Crystal record: Ta2Co12P7 (P-6)

This crystal was modelled from Ti2Co12P7 (P-6) by replacing Ti by Ta.

Method
PBEsol: plane-wave DFT (VASP), gave the structure
SevenNet-0: machine-learned potential, relaxed for itself

Computing times, on virtual CPUs of a shared server
Method | k-points | One run
PBEsol (VASP) | 4×4×9 | 3.2 min on 16 CPUs
SevenNet-0 | n/a | under 1 s on 1 CPU
One run is the wall time to compute the 21-atom cell from scratch, at fixed geometry with those k-points, plus any analysis of its bands, orbitals and charges, which differs between methods.

The formation energy's elemental references include orthorhombic P. Bulk Ta2Co12P7 was computed with parallel spins. At its relaxed geometry under PBEsol, one antiparallel start ends within 15 meV per magnetic atom, so the true order is left open.

Structure
The crystal is hexagonal (P-6). Its primitive cell in POSCAR format:
Ta2Co12P7
1.0
8.735 0 0
-4.3675 7.5647 0
0 0 3.4708
P Ta Co
7 2 12
Direct
0.7855 0.7402 0
0.2598 0.0453 0
0.9547 0.2145 0
0.6667 0.3333 0.5
0.0769 0.6223 0.5
0.3777 0.4546 0.5
0.5454 0.9231 0.5
0 0 0.5
0.3333 0.6667 0
0.109 0.3993 0.5
0.6007 0.7097 0.5
0.2903 0.891 0.5
0.055 0.7745 0
0.2255 0.2805 0
0.7195 0.945 0
0.8305 0.6162 0.5
0.3838 0.2143 0.5
0.7857 0.1695 0.5
0.8817 0.4229 0
0.5771 0.4588 0
0.5412 0.1183 0

Properties
Property | PBEsol | SevenNet-0
Formation energy (eV/atom) | −0.738 | −0.670
Spin moment per atom (μB) | 0.12 | n/a
Volume per atom (Å³) | 10.92 | 11.40
Bulk modulus (GPa) | n/a | 216

It has no band gap in PBEsol, and the states at the Fermi level are mainly Co d.

Stability
At 0 K, SevenNet-0 finds it unstable, with imaginary vibration at the zone centre (down to 52i cm⁻¹).